Relaxed structures: C

In strained C, one C atom in 32 was replaced by B, N or P. All runs used one cell of 32 atoms, in which the atoms and the lattice normal to the strained plane relaxed.

B substituting for C in C (R-3m), under -0.75% of biaxial strain in the (0001) plane, 1 in 32, relaxed in rev-vdW-DF2 (VASP):
{"group": "R3m", "cell": {"a": 9.788, "c": 9.873}, "sites": [["B", "3a", 0, 0, 0.0371], ["C", "3a", 0, 0, 0.7116], ["C", "9b", 0.0002, 0.5001, 0.0426], ["C", "9b", 0.0831, 0.1663, 0.7103], ["C", "9b", 0.0835, 0.1669, 0.3754], ["C", "9b", 0.1668, 0.3337, 0.0408], ["C", "9b", 0.1672, 0.0836, 0.3748], ["C", "9b", 0.1735, 0.0867, 0.0392], ["C", "18c", 0.0819, 0.4141, 0.7073], ["C", "18c", 0.0846, 0.4169, 0.3763]]}

N substituting for C in C (R-3m), under -0.75% of biaxial strain in the (0001) plane, 1 in 32, relaxed in rev-vdW-DF2 (VASP):
{"group": "R3m", "cell": {"a": 9.788, "c": 9.882}, "sites": [["C", "3a", 0, 0, 0.7085], ["C", "9b", 0.0002, 0.5001, 0.0414], ["C", "9b", 0.0834, 0.1667, 0.7083], ["C", "9b", 0.0835, 0.1671, 0.3749], ["C", "9b", 0.1655, 0.0827, 0.0421], ["C", "9b", 0.1669, 0.3338, 0.0416], ["C", "9b", 0.1671, 0.0835, 0.3747], ["C", "18c", 0.0001, 0.2489, 0.0417], ["C", "18c", 0.0007, 0.2506, 0.7083], ["N", "3a", 0, 0, 0.0424]]}

P substituting for C in C (R-3m), under -0.75% of biaxial strain in the (0001) plane, 1 in 32, relaxed in rev-vdW-DF2 (VASP):
{"group": "R3m", "cell": {"a": 9.788, "c": 10.789}, "sites": [["C", "3a", 0, 0, 0.7111], ["C", "9b", 0.0004, 0.5002, 0.0518], ["C", "9b", 0.0831, 0.1663, 0.7117], ["C", "9b", 0.0835, 0.1669, 0.3846], ["C", "9b", 0.1669, 0.0835, 0.3827], ["C", "9b", 0.1673, 0.3345, 0.0412], ["C", "9b", 0.1816, 0.0908, 0.0259], ["C", "18c", 0.0799, 0.4125, 0.707], ["C", "18c", 0.0855, 0.4173, 0.3822], ["P", "3a", 0, 0, 0.9596]]}
